Os2O2BrCl3 (C2)

This crystal was modelled from OsOCl2 (Immm) by replacing 25% of the Cl by Br in an ordered pattern.

Method
Structure relaxed by r2SCAN+D3(BJ) in the program VASP. Also run on that structure: RPA@r2SCAN (VASP).

Computing times, on virtual CPUs of a shared Intel Xeon server
Method | k-points | One run
r2SCAN+D3(BJ) (VASP) | 8×8×8 | 2.8 min on 8 CPUs
TM (VASP) | 8×8×8 | 2.6 min on 6 CPUs
RPA@r2SCAN (VASP) | n/a | 5.8 h on 16 CPUs
One run is the wall time to compute the 8-atom cell from scratch, at fixed geometry with those k-points, plus any analysis of its bands, orbitals and charges, which differs between methods. The RPA's time for a cell covers about twenty starts of its program, on the primitive cell and several k-meshes, which count as one run.

In a related crystal, the density of states within 0.4 eV of E_F still moved on a denser k-mesh. The formation energy's elemental references include the Br2 molecule. The RPA's numerical error is about 5 meV per atom in a crystal with a clear gap and 15 in one without, or at times three times that, so it doesn't resolve smaller differences. The density of states is a broadened average over interpolated bands, and can be 20% or more from the value at the Fermi level itself.

Properties
Formation energy (eV/atom): r2SCAN+D3(BJ) gives −0.793, RPA@r2SCAN gives −0.658
Volume per atom (Å³): r2SCAN+D3(BJ) gives 19.13
Density of states within 0.4 eV of E_F (states/eV per atom): r2SCAN+D3(BJ) gives 0.25

It has no band gap in r2SCAN+D3(BJ), and the states at the Fermi level are mainly Os d and O p. Local-orbital LDA in the program SIESTA disagrees on the formation energy, giving −1.129 eV/atom. The hybrid HSE06+D3(BJ) in the program VASP has no result, as it failed a test of convergence.

Stability
In RPA@r2SCAN (VASP), at the r2SCAN+D3(BJ) geometry, this crystal's energy of mixing from OsOCl2 and OsOBr2 in the Immm structure is −11.4 meV/atom.

Structure
data_Os2O2BrCl3
_symmetry_space_group_name_H-M 'C2'
_symmetry_Int_Tables_number 5
_cell_length_a 5.188
_cell_length_b 11.367
_cell_length_c 5.191
_cell_angle_alpha 90
_cell_angle_beta 91.06
_cell_angle_gamma 90
loop_
_atom_site_label
_atom_site_fract_x
_atom_site_fract_y
_atom_site_fract_z
O1 0 0.2481 0.5
O2 0 0.7481 0
Br1 0 0.9002 0.5
Cl1 0 0.3862 0
Cl2 0 0.6121 0.5
Cl3 0 0.1077 0
Os1 0.2481 0.2487 0.248